Computed properties of Sr2N2H (C2/c)

This crystal was derived from Ba2N2H (C2/c) by replacing Ba by Sr.

Our DFT code relaxed the cell in r2SCAN, with our DFT code's soft PAW datasets, plane waves to 500 eV, Gaussian smearing of 0.1 eV. A copy was also relaxed with the hybrid HSE06 (our DFT code), PBEsol (our DFT code) and the machine-learned potential PET-OMat-S.

Computing times, on virtual CPUs of a shared AMD EPYC server
Method | k-points | One run
r2SCAN (our DFT code) | 9×9×5 | 1.7 min on 1 CPU
PBEsol (our DFT code) | 9×9×5 | 54 s on 1 CPU
MVS (VASP) | 9×9×5 | not given
r2SCAN+D4 (VASP) | 9×9×5 | not given
HISS (our DFT code) | 9×9×5 | 46 s on 8 CPUs
HSE06 (our DFT code) | 9×9×5 | 53 s on 8 CPUs
PET-OMat-S | n/a | under 1 s on 1 CPU
One run is the wall time to compute the 10-atom cell from scratch, at fixed geometry with those k-points, plus any analysis of its bands, orbitals and charges, which differs between methods.

HSE06 tends to make a metal's bands too wide and its moments too large, so a GGA is often nearer to measurement. The density of states is a broadened average over interpolated bands, and can be 20% or more from the value at the Fermi level itself. A review of the runs doubts the density of states from HSE06 (our DFT code) and HISS (our DFT code), as the k-mesh, or the interpolation on it, may be too coarse.

The crystal is monoclinic (C2/c). Its primitive cell in extended XYZ format, in Å:
10
Lattice="-7.0384 0.1306 -0.1634 -5.8321 -3.9425 -0.1634 1.6665 0.4936 6.3553" pbc="T T T"
H -5.547 -3.373 1.425
H -5.657 0.055 4.603
N -8.588 -1.954 3.049
N -2.616 -1.364 2.98
N -2.104 -0.033 6.157
N -9.1 -3.285 -0.129
Sr -8.397 -1.085 0.544
Sr -2.807 -2.233 5.485
Sr -4.404 0.098 2.307
Sr -6.8 -3.416 3.721

Property | r2SCAN | HSE06 | PBEsol | PET-OMat-S
Formation energy (eV/atom) | −0.652 | −0.468 | −0.638 | −0.578
Volume per atom (Å³) | 18.00 | 17.89 | 17.45 | 18.29
Bulk modulus (GPa) | n/a | 41 | 42 | 42
Density of states at E_F (states/eV per atom) | 0.35 | 0.18 | 0.37 | n/a
Shear modulus (GPa) | n/a | 21 | 21 | 22
Debye temperature from elasticity (K) | n/a | 298 | 299 | 305
Highest phonon at Γ (cm⁻¹) | 1256 | 1308 | 1284 | 1251

It has no band gap in r2SCAN, and the states at the Fermi level are mainly N p. It has none in HISS or HSE06 either.

At 0 K, r2SCAN finds no imaginary vibration at the zone centre.